Relaxed structures: VRh2Ga

In VRh2Ga, every V atom was replaced by Ti or Ta. Each began in the structure of VRh2Ga, and the atoms and the lattice relaxed within its symmetry.

VRh2Ga (P4/mmm), relaxed in AM05 (VASP):
{"group": "P4/mmm", "cell": {"a": 2.782, "c": 6.848}, "sites": [["Ga", "1d", 0.5, 0.5, 0.5], ["Rh", "2g", 0, 0, 0.2519], ["V", "1c", 0.5, 0.5, 0]]}

VRh2Ga (P4/mmm), relaxed in SOGGA (VASP):
{"group": "P4/mmm", "cell": {"a": 2.78, "c": 6.838}, "sites": [["Ga", "1d", 0.5, 0.5, 0.5], ["Rh", "2g", 0, 0, 0.252], ["V", "1c", 0.5, 0.5, 0]]}

TiRh2Ga (P4/mmm), relaxed in AM05 (VASP):
{"group": "P4/mmm", "cell": {"a": 2.911, "c": 6.552}, "sites": [["Ga", "1d", 0.5, 0.5, 0.5], ["Rh", "2g", 0, 0, 0.2581], ["Ti", "1c", 0.5, 0.5, 0]]}

TiRh2Ga (P4/mmm), relaxed in SOGGA (VASP):
{"group": "P4/mmm", "cell": {"a": 2.907, "c": 6.543}, "sites": [["Ga", "1d", 0.5, 0.5, 0.5], ["Rh", "2g", 0, 0, 0.2583], ["Ti", "1c", 0.5, 0.5, 0]]}

TiRh2Ga (P4/mmm), relaxed in r2SCAN (our DFT code):
{"group": "P4/mmm", "cell": {"a": 2.932, "c": 6.575}, "sites": [["Ga", "1d", 0.5, 0.5, 0.5], ["Rh", "2g", 0, 0, 0.2586], ["Ti", "1c", 0.5, 0.5, 0]]}

TaRh2Ga (P4/mmm), held on the lattice of VRh2Ga, relaxed in PBEsol (our DFT code):
{"group": "P4/mmm", "cell": {"a": 2.786, "c": 6.855}, "sites": [["Ga", "1d", 0.5, 0.5, 0.5], ["Rh", "2g", 0, 0, 0.2715], ["Ta", "1c", 0.5, 0.5, 0]]}
